Relaxed structures: Ti10FeSb5

One point defect at a time was put into Ti10FeSb5: Ti vacancy (15-fold site); Sb vacancy (next to 2 Fe and 8 Ti). The perfect cell has 32 atoms. Its lattice was held, and the atoms relaxed.

Ti10FeSb5 (C2), spin-polarized, relaxed in r2SCAN:
{"group": "C2", "cell": {"a": 11.701, "b": 10.464, "c": 5.237, "beta": 116.59}, "sites": [["Fe", "2a", 0, 0.9994, 0], ["Sb", "2b", 0, 0.0001, 0.5], ["Sb", "4c", 0.1634, 0.3366, 0.9134], ["Sb", "4c", 0.1634, 0.6634, 0.4134], ["Ti", "2a", 0, 0.5, 0], ["Ti", "2b", 0, 0.5, 0.5], ["Ti", "4c", 0.0755, 0.2187, 0.3153], ["Ti", "4c", 0.0755, 0.7815, 0.8358], ["Ti", "4c", 0.2186, 0.0755, 0.9789], ["Ti", "4c", 0.2186, 0.9245, 0.4583]]}

Ti10FeSb5 (C2), spin-polarized, relaxed in PBEsol:
{"group": "C2", "cell": {"a": 11.585, "b": 10.376, "c": 5.152, "beta": 116.4}, "sites": [["Fe", "2a", 0, 0.0001, 0], ["Sb", "2b", 0, 0, 0.5], ["Sb", "4c", 0.1638, 0.6638, 0.4139], ["Sb", "4c", 0.1638, 0.3362, 0.9139], ["Ti", "2a", 0, 0.5, 0], ["Ti", "2b", 0, 0.5, 0.5], ["Ti", "4c", 0.0746, 0.7836, 0.8363], ["Ti", "4c", 0.0746, 0.2164, 0.3131], ["Ti", "4c", 0.2164, 0.9253, 0.4548], ["Ti", "4c", 0.2164, 0.0746, 0.978]]}

A neutral Ti vacancy (15-fold site) in Ti10FeSb5 (C2), 32-atom cell, spin-polarized, relaxed in r2SCAN (doubtful):
31
Lattice="-5.232 -5.232 -2.6184 5.232 -5.232 -2.6184 0 0 10.4734" pbc="T T T"
Sb 0.06 -10.351 -2.701
Ti 0.01 -5.153 -2.576
Ti -2.914 -6.074 -1.404
Ti 2.918 -4.437 -1.39
Sb -1.8 -3.517 -1.313
Ti -0.787 -8.202 -1.179
Sb 1.707 -6.929 -1.235
Fe -0.035 -10.417 -0.017
Ti -0.047 -5.205 -0.011
Fe -0.067 -0.176 -0.027
Ti -0.798 -2.273 1.249
Ti 0.777 -8.18 1.286
Sb -1.727 -6.955 1.316
Sb 1.698 -3.54 1.314
Ti 2.981 -6.014 1.36
Ti -2.911 -4.445 1.376
Ti -0.036 -5.228 2.619
Sb 1.704 -6.939 3.907
Ti -2.908 -6.025 3.878
Ti 2.952 -4.456 3.874
Sb -1.723 -3.504 3.924
Ti -0.775 -8.195 4.005
Ti 0.764 -2.252 3.971
Ti -0.014 -5.165 5.23
Sb 1.725 -3.509 6.522
Ti -0.799 -2.312 6.498
Sb -1.605 -6.967 6.55
Ti 2.976 -6.007 6.644
Ti -2.934 -4.452 6.579
Sb 0.017 -0.022 7.847
Ti 0.81 -2.325 9.208

A neutral Ti vacancy (15-fold site) in Ti10FeSb5 (C2), 32-atom cell, spin-polarized, relaxed in PBEsol:
31
Lattice="-5.1882 -5.1882 -2.5759 5.1882 -5.1882 -2.5759 0 0 10.3037" pbc="T T T"
Sb 0.091 -10.185 -2.753
Ti -0.001 -5.107 -2.524
Ti -2.89 -6.031 -1.377
Ti 2.891 -4.411 -1.361
Sb -1.822 -3.486 -1.285
Sb 1.691 -6.88 -1.217
Ti -0.764 -8.213 -1.112
Fe -0.038 -10.325 -0.086
Fe -0.107 -0.246 -0.08
Ti -0.051 -5.156 -0.014
Ti -0.78 -2.194 1.211
Ti 0.785 -8.099 1.296
Sb -1.707 -6.9 1.301
Sb 1.677 -3.506 1.297
Ti 3.057 -5.913 1.352
Ti -2.967 -4.438 1.407
Ti -0.027 -5.195 2.592
Ti -2.838 -5.99 3.845
Ti 2.917 -4.41 3.823
Sb 1.697 -6.886 3.863
Sb -1.704 -3.461 3.858
Ti 0.729 -2.123 3.926
Ti -0.734 -8.211 3.962
Ti -0.028 -5.133 5.152
Sb 1.711 -3.476 6.411
Ti -0.805 -2.316 6.397
Sb -1.598 -6.927 6.453
Ti 3.021 -5.936 6.533
Ti -2.974 -4.452 6.491
Sb 0.023 -0.032 7.635
Ti 0.772 -2.254 9.054

A neutral Sb vacancy (next to 2 Fe and 8 Ti) in Ti10FeSb5 (C2), 32-atom cell, spin-polarized, relaxed in r2SCAN (doubtful):
{"group": "C2", "cell": {"a": 11.701, "b": 10.464, "c": 10.473, "beta": 116.59}, "sites": [["Fe", "4c", 0.0009, 0.9993, 0.2419], ["Sb", "2b", 0, 0.001, 0.5], ["Sb", "4c", 0.163, 0.3345, 0.2013], ["Sb", "4c", 0.1642, 0.665, 0.459], ["Sb", "4c", 0.1645, 0.6627, 0.9553], ["Sb", "4c", 0.1655, 0.3371, 0.713], ["Ti", "2a", 0, 0.5022, 0], ["Ti", "2b", 0, 0.4979, 0.5], ["Ti", "4c", 0.0043, 0.5001, 0.2514], ["Ti", "4c", 0.0678, 0.8001, 0.1589], ["Ti", "4c", 0.0679, 0.1976, 0.9073], ["Ti", "4c", 0.075, 0.7811, 0.6685], ["Ti", "4c", 0.075, 0.2216, 0.4075], ["Ti", "4c", 0.1967, 0.9312, 0.9699], ["Ti", "4c", 0.2005, 0.0691, 0.2261], ["Ti", "4c", 0.2195, 0.0745, 0.7411], ["Ti", "4c", 0.2214, 0.9254, 0.4823]]}

A neutral Sb vacancy (next to 2 Fe and 8 Ti) in Ti10FeSb5 (C2), 32-atom cell, spin-polarized, relaxed in PBEsol:
{"group": "C2", "cell": {"a": 11.585, "b": 10.376, "c": 10.304, "beta": 116.4}, "sites": [["Fe", "4c", 0.0017, 0.9989, 0.2402], ["Sb", "2b", 0, 0.0013, 0.5], ["Sb", "4c", 0.1626, 0.3334, 0.1987], ["Sb", "4c", 0.1638, 0.6655, 0.4589], ["Sb", "4c", 0.1656, 0.6636, 0.9558], ["Sb", "4c", 0.1665, 0.3372, 0.7157], ["Ti", "2a", 0, 0.5036, 0], ["Ti", "2b", 0, 0.4964, 0.5], ["Ti", "4c", 0.0051, 0.5003, 0.2504], ["Ti", "4c", 0.0663, 0.8039, 0.1626], ["Ti", "4c", 0.0663, 0.1921, 0.9021], ["Ti", "4c", 0.0755, 0.2224, 0.4088], ["Ti", "4c", 0.0763, 0.7814, 0.6677], ["Ti", "4c", 0.191, 0.9329, 0.9625], ["Ti", "4c", 0.1954, 0.0673, 0.227], ["Ti", "4c", 0.2207, 0.0751, 0.7395], ["Ti", "4c", 0.2223, 0.9253, 0.4842]]}
